Relaxed structures: ZrMoO4

Films of ZrMoO4 with (110) faces were cut to different thicknesses. Each has the bulk's composition, and bare surfaces. The in-plane lattice was held at the bulk's, and all atoms relaxed.

ZrMoO4 (I41/amd), spin-polarized, relaxed in PBEsol:
{"group": "I4_1/amd", "origin": 2, "cell": {"a": 4.984, "c": 9.971}, "sites": [["Mo", "4a", 0, 0.25, 0.875], ["O", "16f", 0.2426, 0, 0], ["Zr", "4b", 0, 0.25, 0.375]]}

The (110) surface of ZrMoO4 (I41/amd), 3.5 Å film, spin-polarized, relaxed in HSE06:
12
Lattice="6.1071 0.0014 0 -2.0363 5.7576 0 0 0 14.8143" pbc="T T F"
O 2.023 0.805 6.489
O 0.084 2.153 6.476
O 3.986 3.606 6.476
O 2.048 4.954 6.489
Zr 0 0 6.871
Mo 2.035 2.88 6.855
Zr -1.018 2.879 7.943
Mo 3.054 0.001 7.959
O 5.005 0.727 8.338
O 3.066 2.075 8.326
O 1.005 3.684 8.326
O -0.934 5.032 8.338

The (110) surface of ZrMoO4 (I41/amd), 3.5 Å film, spin-polarized, relaxed in PBEsol (doubtful):
12
Lattice="6.105 0 0 -2.0369 5.7551 0 0 0 14.8143" pbc="T T F"
O 2.034 0.858 6.426
O 2.034 4.897 6.426
O 0.101 2.184 6.5
O 3.967 3.571 6.5
Zr 0 0 6.838
Mo 2.034 2.878 6.939
Mo 3.052 0 7.876
Zr -1.018 2.878 7.976
O 4.985 0.693 8.314
O -0.917 5.062 8.314
O 3.052 2.02 8.388
O 1.016 3.735 8.388

The (110) surface of ZrMoO4 (I41/amd), 3.5 Å film, spin-polarized, relaxed in r2SCAN:
12
Lattice="6.1371 0.0009 0 -2.0468 5.7858 0 0 0 14.8143" pbc="T T F"
O 2.035 0.811 6.482
O 0.084 2.165 6.47
O 4.006 3.621 6.47
O 2.055 4.976 6.482
Zr 0 0 6.87
Mo 2.045 2.893 6.854
Zr -1.023 2.893 7.945
Mo 3.069 0 7.961
O 5.029 0.728 8.344
O 3.078 2.083 8.333
O 1.012 3.704 8.333
O -0.939 5.058 8.344

The (110) surface of ZrMoO4 (I41/amd), 5.3 Å film, spin-polarized, relaxed in HSE06:
18
Lattice="6.1071 0.0014 0 -2.0363 5.7576 0 0 0 16.5762" pbc="T T F"
O 2.043 0.793 6.54
O 0.079 2.163 6.532
O 3.992 3.596 6.532
O 2.028 4.966 6.54
Zr 0 0 6.658
Mo 2.035 2.88 6.728
Mo 3.054 0.001 8.288
O 5.054 0.697 8.276
O 3.042 2.118 8.3
Zr -1.018 2.879 8.288
O 1.029 3.641 8.3
O -0.983 5.062 8.276
Mo 0 0 9.849
Zr 2.035 2.88 9.918
O 1.969 0.689 10.036
O 0.022 2.084 10.044
O 4.048 3.675 10.044
O 2.102 5.07 10.036

The (110) surface of ZrMoO4 (I41/amd), 5.3 Å film, spin-polarized, relaxed in PBEsol:
18
Lattice="6.105 0 0 -2.0369 5.7551 0 0 0 16.5762" pbc="T T F"
O 2.053 0.801 6.541
O 0.081 2.17 6.527
O 3.987 3.585 6.527
O 2.015 4.954 6.541
Zr 0 0 6.653
Mo 2.034 2.878 6.739
Mo 3.052 0 8.288
O 5.045 0.697 8.266
O 3.045 2.111 8.311
Zr -1.018 2.878 8.288
O 1.024 3.644 8.311
O -0.977 5.058 8.266
Mo 0 0 9.837
Zr 2.034 2.878 9.923
O 1.964 0.675 10.035
O 0.015 2.077 10.049
O 4.053 3.678 10.049
O 2.104 5.08 10.035

The (110) surface of ZrMoO4 (I41/amd), 5.3 Å film, spin-polarized, relaxed in r2SCAN:
18
Lattice="6.1371 0.0009 0 -2.0468 5.7858 0 0 0 16.5762" pbc="T T F"
O 2.056 0.799 6.528
O 0.077 2.175 6.525
O 4.014 3.611 6.525
O 2.034 4.988 6.528
Zr 0 0 6.649
Mo 2.045 2.893 6.72
Mo 3.069 0 8.288
O 5.078 0.699 8.273
O 3.057 2.128 8.304
Zr -1.023 2.893 8.288
O 1.033 3.659 8.304
O -0.987 5.087 8.273
Mo 0 0 9.857
Zr 2.045 2.893 9.927
O 1.978 0.689 10.049
O 2.112 5.098 10.049
O 0.02 2.095 10.051
O 4.07 3.691 10.051

The (110) surface of ZrMoO4 (I41/amd), 7.0 Å film, spin-polarized, relaxed in HSE06:
24
Lattice="6.1071 0.0014 0 -2.0363 5.7576 0 0 0 18.3382" pbc="T T F"
O 2.051 0.788 6.514
O 0.085 2.155 6.461
O 3.986 3.604 6.461
O 2.02 4.971 6.514
Zr 0 0 6.736
Mo 2.035 2.88 6.771
Zr -1.018 2.879 8.043
Mo 3.054 0.001 8.105
O 5.055 0.706 8.286
O 3.054 2.122 8.294
O 1.017 3.637 8.294
O -0.984 5.053 8.286
O 0 2.121 10.044
O 4.071 3.638 10.044
O 2.001 0.705 10.052
O 2.07 5.054 10.052
Mo 0 0 10.234
Zr 2.035 2.88 10.295
Zr 3.054 0.001 11.602
Mo -1.018 2.879 11.567
O 5.104 0.789 11.824
O -1.033 4.97 11.824
O 3.138 2.156 11.877
O 0.932 3.603 11.877

The (110) surface of ZrMoO4 (I41/amd), 7.0 Å film, spin-polarized, relaxed in PBEsol:
24
Lattice="6.105 0 0 -2.0369 5.7551 0 0 0 18.3382" pbc="T T F"
O 0.091 2.156 6.444
O 3.977 3.599 6.444
O 2.058 0.795 6.524
O 2.01 4.96 6.524
Zr 0 0 6.739
Mo 2.034 2.878 6.79
Zr -1.018 2.878 8.025
Mo 3.052 0 8.119
O 5.055 0.705 8.298
O 3.059 2.117 8.309
O 1.009 3.638 8.309
O -0.987 5.05 8.298
O 2.002 0.705 10.04
O 0.006 2.117 10.029
O 4.062 3.638 10.029
O 2.066 5.05 10.04
Mo 0 0 10.219
Zr 2.034 2.878 10.313
Mo -1.018 2.878 11.548
Zr 3.052 0 11.599
O 5.111 0.795 11.814
O -1.043 4.96 11.814
O 3.143 2.156 11.894
O 0.925 3.599 11.894

The (110) surface of ZrMoO4 (I41/amd), 7.0 Å film, spin-polarized, relaxed in r2SCAN:
24
Lattice="6.1371 0.0009 0 -2.0468 5.7858 0 0 0 18.3382" pbc="T T F"
O 0.085 2.166 6.445
O 4.006 3.621 6.445
O 2.064 0.793 6.502
O 2.027 4.993 6.502
Zr 0 0 6.726
Mo 2.045 2.893 6.764
Zr -1.023 2.893 8.032
Mo 3.069 0 8.101
O 5.081 0.709 8.283
O 3.071 2.132 8.295
O 1.019 3.654 8.295
O -0.991 5.077 8.283
O 0.002 2.132 10.043
O 4.088 3.655 10.043
O 2.013 0.709 10.055
O 2.078 5.078 10.055
Mo 0 0 10.238
Zr 2.045 2.893 10.306
Zr 3.069 0 11.613
Mo -1.023 2.893 11.574
O 5.132 0.794 11.836
O -1.042 4.993 11.836
O 3.153 2.166 11.893
O 0.937 3.62 11.893

The (110) surface of ZrMoO4 (I41/amd), 8.8 Å film, spin-polarized, relaxed in HSE06:
30
Lattice="6.1071 0.0014 0 -2.0363 5.7576 0 0 0 20.1001" pbc="T T F"
O 2.042 0.784 6.539
O 0.077 2.156 6.494
O 3.994 3.603 6.494
O 2.028 4.975 6.539
Zr 0 0 6.714
Mo 2.035 2.88 6.743
Zr -1.018 2.879 8.146
Mo 3.054 0.001 8.203
O 5.071 0.697 8.307
O 3.054 2.124 8.282
O 1.017 3.635 8.282
O -1 5.062 8.307
O 2.014 0.698 10.038
O 2.057 5.061 10.038
Mo 0 0 10.05
O -0.014 2.131 10.062
Zr 2.035 2.88 10.05
O 4.085 3.628 10.062
O 5.105 0.746 11.793
O 3.087 2.171 11.819
O 0.984 3.588 11.819
O -1.034 5.013 11.793
Mo -1.018 2.879 11.897
Zr 3.054 0.001 11.954
Zr 0 0 13.386
Mo 2.035 2.88 13.358
O 2.007 0.791 13.606
O 0.058 2.187 13.561
O 4.013 3.572 13.561
O 2.064 4.968 13.606

The (110) surface of ZrMoO4 (I41/amd), 8.8 Å film, spin-polarized, relaxed in PBEsol:
30
Lattice="6.105 0 0 -2.0369 5.7551 0 0 0 20.1001" pbc="T T F"
O 2.05 0.792 6.544
O 0.079 2.16 6.483
O 3.989 3.596 6.483
O 2.018 4.963 6.544
Zr 0 0 6.716
Mo 2.034 2.878 6.756
Zr -1.018 2.878 8.132
Mo 3.052 0 8.212
O 5.068 0.697 8.312
O 3.06 2.118 8.292
O 1.008 3.637 8.292
O -1 5.058 8.312
O 2.013 0.693 10.036
O 2.055 5.062 10.036
Mo 0 0 10.05
O -0.018 2.129 10.064
Zr 2.034 2.878 10.05
O 4.086 3.626 10.064
O 5.102 0.745 11.789
O 3.092 2.164 11.808
O 0.976 3.591 11.808
O -1.034 5.01 11.789
Mo -1.018 2.878 11.888
Zr 3.052 0 11.968
Mo 2.034 2.878 13.345
Zr 0 0 13.384
O 2.009 0.795 13.617
O 0.062 2.197 13.556
O 4.006 3.559 13.556
O 2.059 4.96 13.617

The (110) surface of ZrMoO4 (I41/amd), 8.8 Å film, spin-polarized, relaxed in r2SCAN:
30
Lattice="6.1371 0.0009 0 -2.0468 5.7858 0 0 0 20.1001" pbc="T T F"
O 2.055 0.789 6.52
O 0.075 2.167 6.476
O 4.016 3.62 6.476
O 2.035 4.998 6.52
Zr 0 0 6.698
Mo 2.045 2.893 6.728
Zr -1.023 2.893 8.133
Mo 3.069 0 8.195
O 5.096 0.701 8.298
O 3.071 2.134 8.276
O 1.019 3.652 8.276
O -1.005 5.086 8.298
O 2.025 0.702 10.041
O 2.065 5.085 10.041
Mo 0 0 10.05
O -0.014 2.143 10.059
Zr 2.045 2.893 10.05
O 4.105 3.644 10.059
O 5.13 0.749 11.802
O 3.103 2.18 11.824
O 0.987 3.607 11.824
O -1.04 5.038 11.802
Mo -1.023 2.893 11.905
Zr 3.069 0 11.967
Zr 0 0 13.403
Mo 2.045 2.893 13.373
O 2.018 0.793 13.624
O 0.058 2.2 13.58
O 4.032 3.586 13.58
O 2.072 4.993 13.624
